Computed properties of Co4Sb3AsS4 (R3)

This crystal was modelled from CoSbS (P213) by replacing 25% of the Sb by As in an ordered pattern.

Method
The geometry is from PBEsol (VASP, 450 eV cutoff) under symmetry constraints. Single-point runs followed with MS2 (GPAW). Values from the machine-learned potential PET-OMat-S+D3(BJ) follow a separate relaxation.

Computing times, on virtual CPUs of a shared server
Method | k-points | One run
PBEsol (VASP) | 4×4×4 | not given
MS2 (GPAW) | 4×4×4 | 8.6 min on 6 CPUs
PET-OMat-S+D3(BJ) | n/a | under 1 s on 1 CPU
One run is the wall time to compute the 12-atom cell from scratch, at fixed geometry with those k-points, plus any analysis of its bands, orbitals and charges, which differs between methods.

The properties listed below are for a state with no moment on Co. The formation energy's elemental references include the S8 molecule.

Structure
Trigonal, R3 (No. 146, hexagonal axes), with a = 8.024 Å, c = 9.946 Å
S 3a (0, 0, 0.117), 9b (0.0857, 0.6665, 0.292)
Co 3a (0, 0, 0.520), 9b (0.3305, 0.1866, 0.161)
As 3a (0, 0, 0.875)
Sb 9b (0.0851, 0.4128, 0.042)

Properties
Band gap (eV): PBEsol gives 0.45, MS2 gives 0.91
Formation energy (eV/atom): PBEsol gives −0.478, PET-OMat-S+D3(BJ) gives −0.512
Volume per atom (Å³): PBEsol gives 15.40, PET-OMat-S+D3(BJ) gives 15.51
Bulk modulus (GPa): PET-OMat-S+D3(BJ) gives 136
Harmonic-mean hole mass (m_e): PBEsol gives 0.49

In PBEsol the gap is indirect; the valence edge is mainly Co d and S p; the conduction edge is mainly Co d.

Stability
At 0 K, PET-OMat-S+D3(BJ) finds no imaginary vibration at the zone centre. Its PBEsol energy of mixing from CoSbS and CoAsS in the P213 structure is +19 meV/atom.